Relaxed structures: BaNiO2

In BaNiO2, one Ni atom in 8 was replaced by In or Au. All runs used one cell of 32 atoms, in which the atoms and the lattice relaxed.

In substituting for Ni in BaNiO2 (Cmcm), 1 in 8, spin-polarized, relaxed in r2SCAN (VASP):
{"group": "C2/m", "cell": {"a": 9.558, "b": 11.613, "c": 10.403, "beta": 116.6}, "sites": [["Ba", "4i", 0.1966, 0.5, 0.6463], ["Ba", "4i", 0.1975, 0, 0.6554], ["Ba", "8j", 0.0501, 0.2571, 0.8432], ["In", "2a", 0, 0, 0], ["Ni", "2b", 0, 0.5, 0], ["Ni", "4f", 0.25, 0.25, 0.5], ["Ni", "4h", 0, 0.2491, 0.5], ["Ni", "4i", 0.2456, 0.5, 0.9991], ["O", "8j", 0.0856, 0.3579, 0.4201], ["O", "8j", 0.0868, 0.1411, 0.4212], ["O", "8j", 0.1609, 0.391, 0.0836], ["O", "8j", 0.1852, 0.1201, 0.0991]]}

In substituting for Ni in BaNiO2 (Cmcm), 1 in 8, spin-polarized, relaxed in PBEsol (VASP):
{"group": "C2/m", "cell": {"a": 9.505, "b": 11.455, "c": 10.317, "beta": 116.6}, "sites": [["Ba", "4i", 0.1964, 0.5, 0.6466], ["Ba", "4i", 0.1966, 0, 0.6554], ["Ba", "8j", 0.0494, 0.2578, 0.8434], ["In", "2a", 0, 0, 0], ["Ni", "2b", 0, 0.5, 0], ["Ni", "4f", 0.25, 0.25, 0.5], ["Ni", "4h", 0, 0.249, 0.5], ["Ni", "4i", 0.2454, 0.5, 0.9998], ["O", "8j", 0.0853, 0.3586, 0.4193], ["O", "8j", 0.0866, 0.1404, 0.4202], ["O", "8j", 0.1622, 0.3902, 0.0851], ["O", "8j", 0.1873, 0.1212, 0.0994]]}

Au substituting for Ni in BaNiO2 (Cmcm), 1 in 8, spin-polarized, relaxed in r2SCAN (VASP):
{"group": "C2/m", "cell": {"a": 9.616, "b": 11.512, "c": 10.387, "beta": 116.72}, "sites": [["Au", "2a", 0, 0, 0], ["Ba", "4i", 0.196, 0.5, 0.6517], ["Ba", "4i", 0.2027, 0, 0.6546], ["Ba", "8j", 0.0461, 0.2495, 0.8456], ["Ni", "2b", 0, 0.5, 0], ["Ni", "4f", 0.25, 0.25, 0.5], ["Ni", "4h", 0, 0.2493, 0.5], ["Ni", "4i", 0.2351, 0.5, 0.991], ["O", "8j", 0.086, 0.3577, 0.4197], ["O", "8j", 0.0871, 0.1407, 0.422], ["O", "8j", 0.1614, 0.3916, 0.0823], ["O", "8j", 0.2096, 0.1187, 0.1023]]}

Au substituting for Ni in BaNiO2 (Cmcm), 1 in 8, spin-polarized, relaxed in PBEsol (VASP) (doubtful):
{"group": "C2/m", "cell": {"a": 9.524, "b": 11.377, "c": 10.305, "beta": 116.47}, "sites": [["Au", "2a", 0, 0, 0], ["Ba", "4i", 0.1944, 0.5, 0.6538], ["Ba", "4i", 0.205, 0, 0.6545], ["Ba", "8j", 0.046, 0.2474, 0.8472], ["Ni", "2b", 0, 0.5, 0], ["Ni", "4f", 0.25, 0.25, 0.5], ["Ni", "4h", 0, 0.2495, 0.5], ["Ni", "4i", 0.2349, 0.5, 0.9904], ["O", "8j", 0.0858, 0.3583, 0.418], ["O", "8j", 0.0866, 0.1402, 0.421], ["O", "8j", 0.1618, 0.391, 0.0838], ["O", "8j", 0.2175, 0.1211, 0.1074]]}
